Relaxed structures: Nb2MoSi6

One point defect at a time was put into Nb2MoSi6: Si vacancy (next to 3 Mo, 2 Nb and 9 Si); Nb vacancy; Mo vacancy. The perfect cell has 36 atoms. Its lattice was held, and the atoms relaxed.

A neutral Si vacancy (next to 3 Mo, 2 Nb and 9 Si) in Nb2MoSi6 (C222), 36-atom cell, relaxed in r2SCAN (VASP):
35
Lattice="-4.7156 0 -6.5325 4.7156 0 -6.5325 -4.7156 -8.2546 0" pbc="T T T"
Si -1.273 -4.799 -11.015
Si -3.472 -3.525 -10.951
Si -5.824 -7.608 -10.947
Nb -1.188 -2.056 -10.877
Si 1.126 -0.638 -10.904
Nb -3.566 -6.192 -10.822
Nb -5.866 -6.192 -8.776
Si -3.607 -7.608 -8.651
Nb -1.175 -6.193 -8.723
Si -3.47 -4.757 -8.679
Si -1.208 -3.514 -8.739
Nb -3.535 -2.062 -8.744
Nb 1.188 -2.056 -8.721
Si -1.126 -0.638 -8.693
Si 0.146 -6.823 -6.557
Mo -2.358 -8.248 -6.533
Si -4.862 -6.823 -6.508
Si -2.358 -5.481 -6.533
Mo -4.658 -4.095 -6.523
Mo -0.057 -4.095 -6.542
Si 2.358 -2.922 -6.533
Si -2.358 -2.805 -6.533
Si -4.724 -1.32 -6.539
Si 0.008 -1.32 -6.526
Mo -2.358 -0.092 -6.533
Si -5.888 -7.584 -4.395
Si -1.245 -4.757 -4.386
Si 1.113 -0.62 -4.379
Nb -3.54 -6.193 -4.342
Si -3.507 -3.514 -4.326
Nb -1.181 -2.062 -4.321
Si -1.113 -0.62 -2.153
Si -3.543 -7.584 -2.138
Si -1.244 -3.525 -2.114
Si -3.443 -4.799 -2.05

A neutral Si vacancy (next to 3 Mo, 2 Nb and 9 Si) in Nb2MoSi6 (C222), 36-atom cell, relaxed in PBEsol (VASP):
35
Lattice="-4.6986 0 -6.5285 4.6986 0 -6.5285 -4.6986 -8.2106 0" pbc="T T T"
Si -5.808 -7.557 -10.94
Si -3.472 -3.494 -10.937
Nb -1.184 -2.044 -10.873
Si 1.128 -0.642 -10.897
Nb -3.548 -6.158 -10.821
Nb -5.849 -6.158 -8.764
Nb -1.17 -6.159 -8.72
Si -3.466 -4.74 -8.676
Si -1.195 -3.49 -8.735
Nb -3.522 -2.052 -8.736
Nb 1.184 -2.044 -8.713
Si -1.128 -0.642 -8.688
Si -3.589 -7.557 -8.645
Si 0.151 -6.775 -6.556
Mo -2.349 -8.204 -6.528
Si -4.849 -6.775 -6.501
Si -2.349 -5.463 -6.528
Mo -4.642 -4.074 -6.521
Mo -0.056 -4.074 -6.536
Si 2.349 -2.911 -6.528
Si -2.349 -2.784 -6.528
Si -4.709 -1.316 -6.535
Si 0.01 -1.316 -6.522
Mo -2.349 -0.086 -6.528
Si -5.969 -4.785 -4.492
Si -5.87 -7.543 -4.388
Si -1.233 -4.74 -4.381
Si 1.119 -0.626 -4.378
Nb -3.528 -6.159 -4.337
Si -3.503 -3.49 -4.322
Nb -1.176 -2.052 -4.321
Si -1.119 -0.626 -2.151
Si -3.527 -7.543 -2.141
Si -1.227 -3.494 -2.12
Si -3.428 -4.785 -2.037

A neutral Nb vacancy in Nb2MoSi6 (C222), 36-atom cell, relaxed in r2SCAN (VASP):
{"group": "C2", "cell": {"a": 9.431, "b": 13.065, "c": 9.507, "beta": 119.74}, "sites": [["Mo", "4c", 0.0019, 0.2505, 0.2512], ["Mo", "4c", 0.0026, 0.7493, 0.2521], ["Nb", "2a", 0, 0.0829, 0], ["Nb", "2a", 0, 0.583, 0], ["Nb", "2b", 0, 0.583, 0.5], ["Nb", "4c", 0.2461, 0.9194, 0.9947], ["Nb", "4c", 0.2492, 0.4148, 0.5016], ["Si", "4c", 0.0758, 0.9206, 0.6549], ["Si", "4c", 0.0896, 0.415, 0.1724], ["Si", "4c", 0.0915, 0.9154, 0.1736], ["Si", "4c", 0.0926, 0.4147, 0.6736], ["Si", "4c", 0.1545, 0.2436, 0.576], ["Si", "4c", 0.1662, 0.0868, 0.8181], ["Si", "4c", 0.1681, 0.5843, 0.8272], ["Si", "4c", 0.1684, 0.0844, 0.3287], ["Si", "4c", 0.1701, 0.7515, 0.0877], ["Si", "4c", 0.1703, 0.7503, 0.5906], ["Si", "4c", 0.1732, 0.2501, 0.0915], ["Si", "4c", 0.1782, 0.5835, 0.3304]]}

A neutral Nb vacancy in Nb2MoSi6 (C222), 36-atom cell, relaxed in PBEsol (VASP):
{"group": "C2", "cell": {"a": 9.397, "b": 13.057, "c": 9.46, "beta": 119.78}, "sites": [["Mo", "4c", 0.0016, 0.2505, 0.2509], ["Mo", "4c", 0.0027, 0.7494, 0.2523], ["Nb", "2a", 0, 0.083, 0], ["Nb", "2a", 0, 0.5831, 0], ["Nb", "2b", 0, 0.5829, 0.5], ["Nb", "4c", 0.2462, 0.9193, 0.9946], ["Nb", "4c", 0.2491, 0.4146, 0.5014], ["Si", "4c", 0.0762, 0.921, 0.6555], ["Si", "4c", 0.0888, 0.4151, 0.1716], ["Si", "4c", 0.0907, 0.9155, 0.1729], ["Si", "4c", 0.0918, 0.4146, 0.6727], ["Si", "4c", 0.155, 0.2432, 0.576], ["Si", "4c", 0.166, 0.0868, 0.8202], ["Si", "4c", 0.1678, 0.0844, 0.33], ["Si", "4c", 0.1679, 0.5843, 0.828], ["Si", "4c", 0.1696, 0.7515, 0.0871], ["Si", "4c", 0.1696, 0.7503, 0.59], ["Si", "4c", 0.1725, 0.2501, 0.0903], ["Si", "4c", 0.1768, 0.5833, 0.3313]]}

A neutral Mo vacancy in Nb2MoSi6 (C222), 36-atom cell, relaxed in r2SCAN (VASP):
{"group": "F222", "cell": {"a": 9.431, "b": 13.065, "c": 16.509}, "sites": [["Mo", "4a", 0, 0, 0], ["Mo", "8i", 0.25, 0.0003, 0.25], ["Nb", "16k", 0.1245, 0.1682, 0.6258], ["Nb", "16k", 0.1273, 0.1668, 0.1244], ["Si", "8g", 0, 0, 0.1692], ["Si", "8g", 0, 0, 0.332], ["Si", "16k", 0.1174, 0.1606, 0.4611], ["Si", "16k", 0.1185, 0.1638, 0.7897], ["Si", "16k", 0.12, 0.1653, 0.2895], ["Si", "16k", 0.1303, 0.1665, 0.9613], ["Si", "16k", 0.2462, 0.0016, 0.5791]]}

A neutral Mo vacancy in Nb2MoSi6 (C222), 36-atom cell, relaxed in PBEsol (VASP):
{"group": "F222", "cell": {"a": 9.397, "b": 13.057, "c": 16.421}, "sites": [["Mo", "4a", 0, 0, 0], ["Mo", "8i", 0.25, 0.0002, 0.25], ["Nb", "16k", 0.1246, 0.1681, 0.6258], ["Nb", "16k", 0.1274, 0.1668, 0.1244], ["Si", "8g", 0, 0, 0.1689], ["Si", "8g", 0, 0, 0.333], ["Si", "16k", 0.1175, 0.1604, 0.4607], ["Si", "16k", 0.1192, 0.1639, 0.79], ["Si", "16k", 0.1206, 0.1653, 0.2898], ["Si", "16k", 0.1297, 0.1666, 0.961], ["Si", "16k", 0.2469, 0.0017, 0.5801]]}
